Computed properties of MnPtCo4Ni2 (I4/mmm)

MnPtCo4Ni2 was modelled from MnPtNi6 (Fm-3m; itself made from MnNi3 by substitution) by replacing 66.7% of the Ni by Co in an ordered pattern.

PBEsol: plane-wave DFT (GPAW), gave the structure
MACE-MPA-0: machine-learned potential, relaxed for itself
r2SCAN+rVV10: meta-GGA DFT (VASP), at the PBEsol geometry

Computing times, on virtual CPUs of a shared server
Method | k-points | One run
PBEsol (GPAW) | 8×8×8 | 4.2 min on 8 CPUs
r2SCAN+rVV10 (VASP) | 8×8×8 | not given
MACE-MPA-0 | n/a | under 1 s on 1 CPU
One run is the wall time to compute the 8-atom cell from scratch, at fixed geometry with those k-points, plus any analysis of its bands, orbitals and charges, which differs between methods.

The density of states is a broadened average over interpolated bands, and can be 20% or more from the value at the Fermi level itself. The formation energy's elemental references include antiferromagnetic fcc Mn. The spins were started parallel, and another order may lie lower.

The crystal is tetragonal, I4/mmm (No. 139), with a = 5.003 Å, c = 7.250 Å. Its sites are Mn 2a (0, 0, 0); Co 8f (1/4, 1/4, 1/4); Ni 4c (0, 1/2, 0); Pt 2b (0, 0, 1/2).

At 0 K, MACE-MPA-0 finds no imaginary vibration in a supercell of 64 atoms.

Formation energy (eV/atom): PBEsol gives 0.015, MACE-MPA-0 gives −0.031
Spin moment per atom (μB): PBEsol gives 1.37, r2SCAN+rVV10 gives 1.61
Volume per atom (Å³): PBEsol gives 11.34, MACE-MPA-0 gives 11.88
Bulk modulus (GPa): MACE-MPA-0 gives 192
Density of states within 0.4 eV of E_F (states/eV per atom): PBEsol gives 1.26, r2SCAN+rVV10 gives 0.82

It has no band gap in PBEsol, and the states at the Fermi level are mainly Co d.